Computed properties of Lu2SiSe (P4/mmm)

This crystal was derived from Sc2SiSe (P4/mmm) by replacing Sc by Lu.

How was it computed?
Structure relaxed by r2SCAN in our DFT code. Relaxed separately: PBEsol (our DFT code).

Computing times, on virtual CPUs of a shared Intel Xeon server
Method | k-points | One run
r2SCAN (our DFT code) | 10×10×7 | 95 s on 1 CPU
PBEsol (our DFT code) | 10×10×7 | 64 s on 1 CPU
MS-B86bl (VASP) | 10×10×7 | not given
MS2 (GPAW) | 10×10×7 | not given
HSE06 (our DFT code) | 8×8×6 | 1.7 min on 4 CPUs
HISS+SOC (our DFT code) | 8×8×6 | 5.9 min on 12 CPUs
One run is the wall time to compute the 4-atom cell from scratch, at fixed geometry with those k-points, plus any analysis of its bands, orbitals and charges, which differs between methods.

The plasma energy is the unscreened one, from the bands' slopes on the Fermi surface, which was sampled on a fine grid of its own, and not on the k-mesh. It is not the plasmon's energy, which is shifted by transitions between bands. Among metals that have been measured, Drude fits to optical data mostly come within 10% of such values for simple and noble metals. They are up to about 40% lower for transition metals and their compounds, and lower still for strongly correlated ones. The mean over directions is a root mean square. The resistivity is only the part that phonons cause in a perfect, ordered crystal, by the Boltzmann equation with harmonic phonons and no thermal expansion. In tests, half of 74 compounds measured 1.1 to 2 times r2SCAN's value, or 1.2 to 2.1 times PBEsol's, in part from their defects. A quarter measured more, carbides often several times as much, and a few about a third less than was computed. The mean over directions is the inverse of the mean conductivity, and is near a polycrystal's value.

Where are the atoms?
{"space_group": "P4/mmm (No. 123)", "abc_angstrom": [4.002, 4.002, 5.64], "angles": [90, 90, 90], "sites": [["Si", "1b", 0, 0, 0.5], ["Lu", "1a", 0, 0, 0], ["Lu", "1d", 0.5, 0.5, 0.5], ["Se", "1c", 0.5, 0.5, 0]]}

What does the calculation predict?
Property | r2SCAN | PBEsol
Formation energy (eV/atom) | −1.385 | −1.244
Volume per atom (Å³) | 22.58 | 21.76
Resistivity from phonons at 300 K (mean over directions), in μΩ cm | 18.8 | 16.9
Drude plasma energy (mean over directions), in eV | 3.03 | 3.29

It has no band gap in r2SCAN, and the states at the Fermi level are mainly Lu d and Si p. It has none in HSE06 or HISS+SOC either.

What is known of its stability?
At 0 K, r2SCAN finds no imaginary vibration in a supercell of 128 atoms.